Trigonal Ba2SrAl2SnSe9 from first principles

This crystal was derived from Sr3Al2SnO9 (P-3m1) by replacing 66.7% of the Sr by Ba in an ordered pattern, then replacing O by Se.

The geometry is from r2SCAN (VASP, 520 eV cutoff) under symmetry constraints. Single-point runs followed with the hybrid HSE06 (VASP). Values from PBEsol (VASP) and the machine-learned potential MACE-MPA-0 follow a separate relaxation.

Computing times, on virtual CPUs of a shared Intel Xeon server
Method | k-points | One run
r2SCAN (VASP) | 6×6×4 | not given
r2SCAN (GPAW) | 6×6×4 | 15 min on 8 CPUs
PBEsol (VASP) | 6×6×4 | not given
rSCAN (VASP) | 6×6×4 | not given
HSE06 (VASP) | 6×6×4 | not given
MACE-MPA-0 | n/a | under 1 s on 1 CPU
One run is the wall time to compute the 15-atom cell from scratch, at fixed geometry with those k-points, plus any analysis of its bands, orbitals and charges, which differs between methods. HSE06 (VASP) takes its exact exchange from every second k-point along each axis.

A machine-learned potential finds that this structure, once disturbed, distorts and gains at least 165 meV per atom. HSE06 tends to make a metal's bands too wide and its moments too large, so a GGA is often nearer to measurement. The density of states is a broadened average over interpolated bands, and can be 20% or more from the value at the Fermi level itself.

data_Ba2SrAl2SnSe9
_symmetry_space_group_name_H-M 'P-3m1'
_symmetry_Int_Tables_number 164
_cell_length_a 7.235
_cell_length_b 7.235
_cell_length_c 8.839
_cell_angle_alpha 90
_cell_angle_beta 90
_cell_angle_gamma 120
loop_
_atom_site_label
_atom_site_fract_x
_atom_site_fract_y
_atom_site_fract_z
Se1 0 0.5 0
Se2 0.3383 0.1692 0.3201
Al1 0.6667 0.3333 0.1538
Sr1 0 0 0
Ba1 0.3333 0.6667 0.3319
Sn1 0 0 0.5

Property | Method and value
Formation energy (eV/atom) | r2SCAN gives −1.133, PBEsol gives −0.978, MACE-MPA-0 gives −0.967
Volume per atom (Å³) | r2SCAN gives 26.71, PBEsol gives 26.12, MACE-MPA-0 gives 27.47
Density of states within 0.4 eV of E_F (states/eV per atom) | r2SCAN gives 0.54, HSE06 gives 0.45, PBEsol gives 0.56

It has no band gap in r2SCAN, and the states at the Fermi level are mainly Se p. It has none in HSE06 either.

At 0 K, MACE-MPA-0 finds it unstable, with imaginary vibration at the zone centre (down to 62i cm⁻¹).